Monoclinic Au3Cd3Sn2 from first principles

Au3Cd3Sn2 was derived from Pt3Cd3Sn2 (Pm; itself made from Ag3Sn by substitution) by replacing Pt by Au.

Structure relaxed by PBE in the program VASP. Relaxed separately: the machine-learned potential MACE-MPA-0.

Computing times, on virtual CPUs of a shared server
Method | k-points | One run
PBE (VASP) | 6×10×6 | 4.2 min on 2 CPUs
MACE-MPA-0 | n/a | under 1 s on 1 CPU
One run is the wall time to compute the 8-atom cell from scratch, at fixed geometry with those k-points, plus any analysis of its bands, orbitals and charges, which differs between methods.

The cell's proportions changed by 33% as it relaxed. The density of states is a broadened average over interpolated bands, and can be 20% or more from the value at the Fermi level itself.

Property | PBE | MACE-MPA-0
Formation energy (eV/atom) | −0.112 | −0.112
Volume per atom (Å³) | 22.96 | 22.64
Bulk modulus (GPa) | n/a | 44
Density of states at E_F (states/eV per atom) | 0.33 | n/a

It has no band gap in PBE.

At 0 K, MACE-MPA-0 finds a vibration that is very soft or unstable.

{"space_group": "Pm (No. 6)", "abc_angstrom": [5.751, 4.476, 7.142], "angles": [90, 92, 90], "sites": [["Cd", "1a", 0.5289, 0, 0.7864], ["Cd", "1a", 0.2019, 0, 0.1048], ["Cd", "1b", 0.8408, 0.5, 0.9325], ["Sn", "1a", 0.9701, 0, 0.5862], ["Sn", "1b", 0.5035, 0.5, 0.3781], ["Au", "1b", 0.014, 0.5, 0.3162], ["Au", "1b", 0.2458, 0.5, 0.7126], ["Au", "1a", 0.6948, 0, 0.1833]]}